Relaxed structures: La6In2CO

In La6In2CO, one C atom in 4 was replaced by Si or Cl. All runs used one cell of 40 atoms, in which the atoms and the lattice relaxed.

La6In2CO (Fm-3m), relaxed in r2SCAN+SOC:
{"group": "Fm-3m", "cell": {"a": 10.339}, "sites": [["C", "4a", 0, 0, 0], ["In", "8c", 0.25, 0.25, 0.25], ["La", "24e", 0, 0, 0.2487], ["O", "4b", 0, 0, 0.5]]}

Si substituting for C in La6In2CO (Fm-3m), 1 in 4, relaxed in r2SCAN:
{"group": "Pm-3m", "cell": {"a": 10.453}, "sites": [["C", "3c", 0, 0.5, 0.5], ["In", "8g", 0.2515, 0.2515, 0.2515], ["La", "6e", 0, 0, 0.2674], ["La", "6f", 0.2495, 0.5, 0.5], ["La", "12h", 0, 0.2556, 0.5], ["O", "1b", 0.5, 0.5, 0.5], ["O", "3d", 0, 0, 0.5], ["Si", "1a", 0, 0, 0]]}

Si substituting for C in La6In2CO (Fm-3m), 1 in 4, relaxed in PBEsol:
{"group": "Pm-3m", "cell": {"a": 10.297}, "sites": [["C", "3c", 0, 0.5, 0.5], ["In", "8g", 0.2514, 0.2514, 0.2514], ["La", "6e", 0, 0, 0.2681], ["La", "6f", 0.2495, 0.5, 0.5], ["La", "12h", 0, 0.2549, 0.5], ["O", "1b", 0.5, 0.5, 0.5], ["O", "3d", 0, 0, 0.5], ["Si", "1a", 0, 0, 0]]}

Si substituting for C in La6In2CO (Fm-3m), 1 in 4, relaxed in r2SCAN+SOC:
{"group": "Pm-3m", "cell": {"a": 10.452}, "sites": [["C", "3c", 0, 0.5, 0.5], ["In", "8g", 0.2515, 0.2515, 0.2515], ["La", "6e", 0, 0, 0.2673], ["La", "6f", 0.2496, 0.5, 0.5], ["La", "12h", 0, 0.2555, 0.5], ["O", "1b", 0.5, 0.5, 0.5], ["O", "3d", 0, 0, 0.5], ["Si", "1a", 0, 0, 0]]}

Si substituting for C in La6In2CO (Fm-3m), 1 in 4, relaxed in HSE06:
{"group": "Pm-3m", "cell": {"a": 10.448}, "sites": [["C", "3c", 0, 0.5, 0.5], ["In", "8g", 0.2513, 0.2513, 0.2513], ["La", "6e", 0, 0, 0.2671], ["La", "6f", 0.2492, 0.5, 0.5], ["La", "12h", 0, 0.2559, 0.5], ["O", "1b", 0.5, 0.5, 0.5], ["O", "3d", 0, 0, 0.5], ["Si", "1a", 0, 0, 0]]}

Cl substituting for C in La6In2CO (Fm-3m), 1 in 4, relaxed in r2SCAN:
{"group": "Pm-3m", "cell": {"a": 10.389}, "sites": [["C", "3c", 0, 0.5, 0.5], ["Cl", "1a", 0, 0, 0], ["In", "8g", 0.2495, 0.2495, 0.2495], ["La", "6e", 0, 0, 0.2672], ["La", "6f", 0.2497, 0.5, 0.5], ["La", "12h", 0, 0.2551, 0.5], ["O", "1b", 0.5, 0.5, 0.5], ["O", "3d", 0, 0, 0.5]]}

Cl substituting for C in La6In2CO (Fm-3m), 1 in 4, relaxed in PBEsol:
{"group": "Pm-3m", "cell": {"a": 10.231}, "sites": [["C", "3c", 0, 0.5, 0.5], ["Cl", "1a", 0, 0, 0], ["In", "8g", 0.2497, 0.2497, 0.2497], ["La", "6e", 0, 0, 0.2665], ["La", "6f", 0.2498, 0.5, 0.5], ["La", "12h", 0, 0.2542, 0.5], ["O", "1b", 0.5, 0.5, 0.5], ["O", "3d", 0, 0, 0.5]]}

Cl substituting for C in La6In2CO (Fm-3m), 1 in 4, relaxed in r2SCAN+SOC:
{"group": "Pm-3m", "cell": {"a": 10.387}, "sites": [["C", "3c", 0, 0.5, 0.5], ["Cl", "1a", 0, 0, 0], ["In", "8g", 0.2495, 0.2495, 0.2495], ["La", "6e", 0, 0, 0.2669], ["La", "6f", 0.2498, 0.5, 0.5], ["La", "12h", 0, 0.255, 0.5], ["O", "1b", 0.5, 0.5, 0.5], ["O", "3d", 0, 0, 0.5]]}

Cl substituting for C in La6In2CO (Fm-3m), 1 in 4, relaxed in HSE06:
{"group": "Pm-3m", "cell": {"a": 10.377}, "sites": [["C", "3c", 0, 0.5, 0.5], ["Cl", "1a", 0, 0, 0], ["In", "8g", 0.2495, 0.2495, 0.2495], ["La", "6e", 0, 0, 0.266], ["La", "6f", 0.2494, 0.5, 0.5], ["La", "12h", 0, 0.2552, 0.5], ["O", "1b", 0.5, 0.5, 0.5], ["O", "3d", 0, 0, 0.5]]}
